Magnetic moments of Cr4PtSi (Pccm)

The starting structure is that of Ta4CoP (P4/mcc), with Ta replaced by Cr, P replaced by Si, and Co replaced by Pt.

VASP relaxed the atoms and the lattice in PBE, with PBE PAW potentials (Si, Cr_pv, Pt), a 520 eV cutoff, Gaussian smearing of 0.1 eV and 6×5×3 k-points along the computed cell's own vectors. The spins are collinear and spin–orbit coupling is left out, so no moment has an orbital part. An atom's moment is the part within a sphere round it, so the atoms' moments needn't add up to the cell's. In a test, such moments on V to Ni lay typically 0.2 to 0.4 μB from measured ordered moments. In a test, a search of spin orders like the one below ended with antiparallel spins for three in four known antiferromagnets, and with parallel ones for seven in eight ferromagnets.

Computing times, on virtual CPUs of a shared Intel Xeon server
Method | k-points | Work | Runs | Total CPU time
PBE (VASP) | 6×5×3 | 1 cell of 24 atoms, relaxed | 12 | 16 h
A total includes any relaxation, mostly from another method's geometry, and further runs for band edges, spin states, other properties or references, whose cells and meshes can differ.

The relaxed crystal lies within 0.1 Å of the higher symmetry P4/mcc. In a test of crystals so near a higher symmetry, about one in twenty had stopped over 1 meV per atom short of its minimum. The PBE formation energy is against the pure elements, each relaxed by the same method, and has no fitted corrections. In a test on known compounds, such values lay typically 0.05 eV per atom from measured enthalpies, and over 0.18 in one case of ten.

Net spin moment of the 24-atom cell: PBE gives 0.00 μB
Formation energy: PBE gives 0.043 eV/atom
Volume: PBE gives 13.20 Å³ per atom

In PBE the state given has antiparallel spins that cancel, and no gap or one of under 0.1 eV. Its spins started with sizes of 3 μB on Cr. The cell was doubled to hold this order. The crystal was first relaxed from a start with parallel spins, and two other patterns of signs were then tried at that geometry. The lower lay 2 meV per atom of Cr below the first state, so it was relaxed in its turn and is the one given. The first had no atom with a moment of 0.1 μB or more, with a net moment of 0.01 μB for this cell. So small a difference leaves the true order open. The relaxation kept the symmetry of the atoms and their starting spins. Any distortions of under 0.02 Å were then averaged out. The crystal started in the space group P4/mcc and ended in Pccm. That change may belong to this one state at 0 K, and need not be seen in a sample.

As the formation energy is positive, the crystal is unstable against its elements in this method.

The crystal is orthorhombic (Pccm). Its 24-atom cell in JSON:
{"lattice_angstrom": [[0.0, 0.0, 4.9331], [5.6917, 0.0, 0.0], [0.0, 11.2859, 0.0]], "species": ["Si", "Si", "Si", "Si", "Cr", "Cr", "Cr", "Cr", "Cr", "Cr", "Cr", "Cr", "Cr", "Cr", "Cr", "Cr", "Cr", "Cr", "Cr", "Cr", "Pt", "Pt", "Pt", "Pt"], "fractional": [[0.25, 0.5, 0.25], [0.75, 0.5, 0.25], [0.25, 0.5, 0.75], [0.75, 0.5, 0.75], [0.5, 0.6285, 0.0707], [0.5, 0.3715, 0.4293], [0.5, 0.8598, 0.3116], [0.5, 0.1402, 0.1884], [0.0, 0.3715, 0.0707], [0.0, 0.6285, 0.4293], [0.0, 0.1402, 0.3116], [0.0, 0.8598, 0.1884], [0.5, 0.6285, 0.5707], [0.5, 0.3715, 0.9293], [0.5, 0.8598, 0.8116], [0.5, 0.1402, 0.6884], [0.0, 0.3715, 0.5707], [0.0, 0.6285, 0.9293], [0.0, 0.1402, 0.8116], [0.0, 0.8598, 0.6884], [0.25, 0.0, 0.0], [0.75, 0.0, 0.0], [0.25, 0.0, 0.5], [0.75, 0.0, 0.5]]}

Spin moments in μB, in the same order of atoms:
PBE: −0.03 −0.03 0.03 0.03 1.18 1.19 −0.10 0.12 1.18 1.19 −0.10 0.12 −1.18 −1.19 0.10 −0.12 −1.18 −1.19 0.10 −0.12 0.00 0.00 0.00 0.00